Relaxed structures: In6GaP7

One point defect at a time was put into In6GaP7: P vacancy (site 1 of 4); Cu interstitial. The perfect cell has 28 atoms. Its lattice was held, and the atoms relaxed.

In6GaP7 (Imm2), relaxed in r2SCAN:
{"group": "Imm2", "cell": {"a": 4.128, "b": 28.94, "c": 5.841}, "sites": [["Ga", "2b", 0, 0.5, 0.0053], ["In", "4d", 0, 0.0681, 0.002], ["In", "4d", 0, 0.2142, 0.998], ["In", "4d", 0, 0.36, 0.9988], ["P", "2a", 0, 0, 0.283], ["P", "4d", 0, 0.1415, 0.2441], ["P", "4d", 0, 0.2869, 0.2444], ["P", "4d", 0, 0.4335, 0.2434]]}

In6GaP7 (Imm2), relaxed in PBEsol:
{"group": "Imm2", "cell": {"a": 4.111, "b": 28.805, "c": 5.812}, "sites": [["Ga", "2b", 0, 0.5, 0.0046], ["In", "4d", 0, 0.0681, 0.0018], ["In", "4d", 0, 0.2142, 0.9981], ["In", "4d", 0, 0.36, 0.9989], ["P", "2a", 0, 0, 0.2828], ["P", "4d", 0, 0.1415, 0.2443], ["P", "4d", 0, 0.2869, 0.2445], ["P", "4d", 0, 0.4335, 0.2437]]}

A neutral P vacancy (site 1 of 4) in In6GaP7 (Imm2), 28-atom cell, relaxed in r2SCAN:
27
Lattice="4.128 0 -5.8407 4.128 0 5.8407 -2.064 -14.4698 -2.9203" pbc="T T T"
Ga 2.049 -14.421 -8.712
P 2.042 -12.471 -7.329
P 4.13 -10.376 -4.432
P 4.127 -6.172 -4.418
P 4.127 -1.892 -4.416
P 4.127 -14.457 -4.191
P -0.001 -14.284 -4.186
In 1.988 -10.429 -3.019
Ga 2.076 -14.454 -2.87
In 2.062 -6.199 -2.922
In 6.192 -1.979 -2.898
In 2.061 -1.86 -2.889
P 2.085 -12.493 -1.485
P 2.071 -8.361 -1.506
P 6.184 -8.385 -1.506
P 2.065 -4.053 -1.501
P 6.19 -4.125 -1.494
In -0.003 -12.494 -0.013
In -0.003 -8.275 -0.039
In 4.125 -4.155 0.015
In 0 -4.041 0
In 4.128 -12.104 0.136
In 4.127 -8.669 0.068
P 4.128 -6.366 1.406
P 4.127 -1.952 1.416
In 2.165 -10.43 2.798
In 2.063 -6.243 2.914

A neutral P vacancy (site 1 of 4) in In6GaP7 (Imm2), 28-atom cell, relaxed in PBEsol:
27
Lattice="4.1107 0 -5.8124 4.1107 0 5.8124 -2.0553 -14.4026 -2.9062" pbc="T T T"
Ga 2.04 -14.349 -8.675
P 2.033 -12.404 -7.297
In 4.11 -4.022 -5.81
P 4.114 -10.326 -4.408
P 4.109 -6.144 -4.396
P 4.11 -1.882 -4.394
P 4.11 -14.389 -4.174
P -0.001 -14.202 -4.169
In 1.968 -10.376 -3.014
Ga 2.068 -14.387 -2.86
In 2.054 -6.171 -2.904
In 6.163 -6.219 -2.909
In 6.166 -1.971 -2.883
In 2.052 -1.844 -2.874
P 2.077 -12.43 -1.478
P 6.151 -8.352 -1.494
P 2.067 -8.324 -1.493
P 6.163 -4.108 -1.484
P 2.057 -4.03 -1.493
In -0.004 -12.432 -0.017
In -0.004 -8.237 -0.041
In 4.107 -4.148 0.021
In 4.111 -12.029 0.133
In 4.108 -8.66 0.084
P 4.11 -6.355 1.401
P 4.11 -1.949 1.41
In 2.175 -10.375 2.768

A neutral Cu interstitial in In6GaP7 (Imm2), 28-atom cell, relaxed in r2SCAN:
29
Lattice="4.128 0 -5.8407 4.128 0 5.8407 -2.064 -14.4698 -2.9203" pbc="T T T"
Ga 2.064 -14.445 -8.731
P 2.063 -12.546 -7.316
In 4.129 -12.489 -5.816
In 4.129 -8.295 -5.833
In 4.128 -4.049 -5.771
P 4.127 -10.382 -4.389
P 4.127 -6.187 -4.404
P 4.128 -1.896 -4.415
P -0.005 -14.441 -4.162
P 4.132 -14.447 -4.163
Ga 2.065 -14.455 -2.893
In 2.066 -10.446 -2.908
In 6.193 -10.434 -2.912
In 2.074 -6.276 -2.928
In 2.077 -1.89 -2.908
In 6.181 -1.894 -2.91
P 1.962 -4.094 -1.569
P 6.288 -4.094 -1.565
P 2.066 -12.56 -1.474
P 2.06 -8.339 -1.466
P 6.196 -8.331 -1.467
In 4.125 -4.04 -0.16
In 4.13 -12.479 0.029
In 4.129 -8.285 0
P 4.128 -6.13 1.416
P 4.128 -1.945 1.416
P 4.13 -10.369 1.453
Cu 4.128 -4.052 2.779
In 2.055 -6.271 2.908

A neutral Cu interstitial in In6GaP7 (Imm2), 28-atom cell, relaxed in PBEsol:
29
Lattice="4.1107 0 -5.8124 4.1107 0 5.8124 -2.0553 -14.4026 -2.9062" pbc="T T T"
Ga 2.056 -14.378 -8.69
P 2.054 -12.487 -7.277
In 4.112 -12.432 -5.787
In 4.111 -8.256 -5.801
In 4.11 -4.031 -5.741
P 4.11 -10.336 -4.365
P 4.11 -6.158 -4.38
P 4.11 -1.89 -4.391
P -0.006 -14.374 -4.142
P 4.116 -14.381 -4.143
Ga 2.056 -14.39 -2.885
In 2.057 -10.4 -2.892
In 6.167 -10.387 -2.896
In 2.061 -6.247 -2.914
In 2.065 -1.883 -2.895
In 6.157 -1.887 -2.897
P 1.951 -4.075 -1.561
P 6.266 -4.076 -1.558
P 2.057 -12.503 -1.464
P 2.049 -8.302 -1.458
P 6.172 -8.293 -1.458
In 4.108 -4.02 -0.165
In 4.112 -12.419 0.03
In 4.111 -8.242 -0.001
P 4.113 -10.317 1.447
P 4.111 -6.094 1.405
P 4.111 -1.941 1.405
Cu 4.111 -4.028 2.759
In 2.05 -6.242 2.894
